NbZr5C6 (P-3m1)

NbZr5C6 was derived from NbTi5C6 (P-3m1; itself made from TiC by substitution) by replacing Ti by Zr.

How was it computed?
r2SCAN: meta-GGA DFT, gave the structure
PBEsol: plane-wave DFT, relaxed for itself
PET-OMAD-S: machine-learned potential, relaxed for itself

Computing times, on virtual CPUs of a shared Intel Xeon server
Method | k-points | One run
r2SCAN | 12×12×2 | 2.9 min on 1 CPU
PBEsol | 12×12×2 | 77 s on 1 CPU
r2SCAN+SOC | 12×12×2 | 2.9 min on 2 CPUs
HSE06 | 11×11×2 | 2.2 min on 6 CPUs
PET-OMAD-S | n/a | under 1 s on 1 CPU
PBEsol+DMFT (w2dynamics) | 14×14×2 | not given
One run is the wall time to compute the 12-atom cell from scratch, at fixed geometry with those k-points, plus any analysis of its bands, orbitals and charges, which differs between methods. DMFT's k-points and times are for primitive cells, which can have fewer atoms, and one run covers its bands and all the iterations of its loop.

The formation energy's elemental references include diamond-cubic C. The density of states is a broadened average over interpolated bands, and can be 20% or more from the value at the Fermi level itself.

Where are the atoms?
The crystal is trigonal (P-3m1). Its primitive cell in fractional coordinates:
a, b, c = 3.301, 3.301, 16.193 Å; α, β, γ = 90°, 90°, 120°
C 0.6667 0.3333 0.0846
C 0.3333 0.6667 0.9154
C 0 0 0.7464
C 0.6667 0.3333 0.5773
C 0.3333 0.6667 0.4227
C 0 0 0.2536
Zr 0.3333 0.6667 0.1683
Zr 0 0 0
Zr 0.6667 0.3333 0.8317
Zr 0.3333 0.6667 0.6635
Zr 0.6667 0.3333 0.3365
Nb 0 0 0.5

What is known of its stability?
At 0 K, r2SCAN finds no imaginary vibration at the zone centre.

What does the calculation predict?
Formation energy (eV/atom): r2SCAN gives −1.010, PBEsol gives −0.890, PET-OMAD-S gives −0.902
Volume per atom (Å³): r2SCAN gives 12.73, PBEsol gives 12.41, PET-OMAD-S gives 12.39
Bulk modulus (GPa): PBEsol gives 250, PET-OMAD-S gives 230
Density of states within 0.4 eV of E_F (states/eV per atom): r2SCAN gives 0.20, PBEsol gives 0.23
Shear modulus (GPa): PBEsol gives 180, PET-OMAD-S gives 152

It has no band gap in r2SCAN, and the states at the Fermi level are mainly C p, Zr d and Nb d. It has none in HSE06 either. Dynamical mean-field theory (PBEsol+DMFT in w2dynamics; U = 3 eV and J = 0.48 eV on Nb d) describes the paramagnet at 600 K. Such results depend on U and J. The paramagnet is a Fermi liquid. It has a mass enhancement of 1.0 and no large unscreened d moment.